Relaxed structures: In2NAs

The amount of Sn in In2NAs was varied, by putting it in place of one In atom (3-fold site) in cells of 28, 16 and 8 atoms. In each cell the atoms and the lattice relaxed.

Sn substituting for In (3-fold site) in In2NAs (R3m), 7.14% Sn, relaxed in PBEsol (VASP):
{"group": "R3", "cell": {"a": 10.261, "c": 19.729}, "sites": [["As", "3a", 0, 0, 0.6483], ["As", "9b", 0.0488, 0.8103, 0.3131], ["As", "9b", 0.1435, 0.4285, 0.6463], ["In", "3a", 0, 0, 0.2513], ["In", "9b", 0.0438, 0.8085, 0.4473], ["In", "9b", 0.0489, 0.8094, 0.9182], ["In", "9b", 0.1431, 0.4298, 0.2515], ["In", "9b", 0.1436, 0.4312, 0.7805], ["N", "3a", 0, 0, 0.142], ["N", "9b", 0.0497, 0.8033, 0.8085], ["N", "9b", 0.1416, 0.4302, 0.1421], ["Sn", "3a", 0, 0, 0.7858]]}

Sn substituting for In (3-fold site) in In2NAs (R3m), 12.5% Sn, relaxed in PBEsol (VASP):
{"group": "R3m", "cell": {"a": 7.792, "c": 19.646}, "sites": [["As", "3a", 0, 0, 0.9988], ["As", "9b", 0.0018, 0.5009, 0.9959], ["In", "3a", 0, 0, 0.3908], ["In", "9b", 0.0048, 0.5024, 0.3904], ["In", "9b", 0.1675, 0.3351, 0.1949], ["N", "3a", 0, 0, 0.5006], ["N", "9b", 0.0065, 0.5032, 0.5012], ["Sn", "3a", 0, 0, 0.8624]]}

Sn substituting for In (3-fold site) in In2NAs (R3m), 25% Sn, relaxed in PBEsol (VASP):
8
Lattice="-3.9313 0 0 -1.9656 -3.4046 0 -1.9656 -1.1349 12.9782" pbc="T T T"
N -5.897 -3.405 0.071
Sn -1.966 -1.135 0.522
As -1.966 -1.135 3.175
In -3.931 -2.27 4.343
N -3.931 -2.27 6.5
In -5.897 -3.405 7.032
As -5.897 -3.405 9.684
In -1.966 -1.135 10.853
